Crystal record: Mn2V4O13 (Fmmm)

The starting structure is that of V6O13 (Fmmm), with the V on one of its sites replaced by Mn.

Method
VASP relaxed the atoms and the lattice in PBE+U, with PBE PAW potentials (O, V_pv, Mn_pv), a 520 eV cutoff, Gaussian smearing of 0.05 eV, U = 3.25 eV on V d, U = 3.9 eV on Mn d and 6×6×6 k-points along the computed cell's own vectors. r2SCAN was run once at that geometry, with no U, from the same starting spins. The spins are collinear and spin–orbit coupling is left out, so no moment has an orbital part. An atom's moment is the part within a sphere round it, so the atoms' moments needn't add up to the cell's. In a test, such moments on V to Ni lay typically 0.2 to 0.4 μB from measured ordered moments. In a test, a search of spin orders like the one below ended with antiparallel spins for three in four known antiferromagnets, and with parallel ones for seven in eight ferromagnets.

Computing times, on virtual CPUs of a shared server
Method | k-points | Work | Runs | Total CPU time
PBE+U (VASP) | 6×6×6 | 1 cell of 19 atoms, relaxed | 5 | 8.2 h
r2SCAN (VASP) | 6×6×6 | 1 cell of 19 atoms, fixed geometry | 1 | 2.5 h
A total includes any relaxation, mostly from another method's geometry, and further runs for band edges, spin states, other properties or references, whose cells and meshes can differ.

A machine-learned potential finds that the relaxed structure, once disturbed, distorts and gains about 7 meV per atom or more. In a metal, r2SCAN tends to overstate moments. The PBE+U formation energy is against the pure elements, each relaxed by the same method but with no U on V or Mn. It includes the fitted corrections of Wang et al. (2021) that the Materials Project uses: −0.687 eV for each O, −1.700 eV for each V and −1.668 eV for each Mn. In a test on known compounds, such values lay typically 0.05 eV per atom from measured enthalpies, and over 0.18 in one case of ten. It doesn't show whether the crystal is stable against other compounds.

Structure
The crystal is orthorhombic, Fmmm (No. 69), with a = 3.707 Å, b = 11.725 Å, c = 23.313 Å. These and the sites are of the conventional cell, and the computed one has 19 atoms.

Element | Site | Position | Spin moment in PBE+U (μB) | Spin moment in r2SCAN (μB)
O | 16m | 0, 0.1416, 0.1056 | −0.03 | −0.02
O | 8h | 0, 0.3180, 0 | −0.09 | −0.03
O | 16m | 0, 0.1807, 0.3065 | −0.02 | −0.01
O | 8i | 0, 0, 0.1981 | −0.06 | −0.06
O | 4a | 0, 0, 0 | −0.22 | −0.15
V | 16m | 0, 0.1478, 0.1750 | 0.25 | 0.25
Mn | 8h | 0, 0.1530, 0 | 3.73 | 3.56

Results
Net spin moment of the 19-atom cell: PBE+U gives 8.00 μB, r2SCAN gives 8.00 μB
Formation energy: PBE+U gives −2.131 eV/atom
Volume: PBE+U gives 13.33 Å³ per atom

In PBE+U the state given has parallel spins, and no gap or one of under 0.1 eV. Its spins started with sizes of 3 μB on V and 5 μB on Mn. The crystal was first relaxed from a start with parallel spins, and one other pattern of signs was then tried at that geometry. The first state is the one given. The other had antiparallel spins that cancel, and lay 85 meV per atom of Mn above it. An order that wasn't tried may lie lower. The relaxation kept the symmetry of the atoms and their starting spins. Any distortions of under 0.02 Å were then averaged out.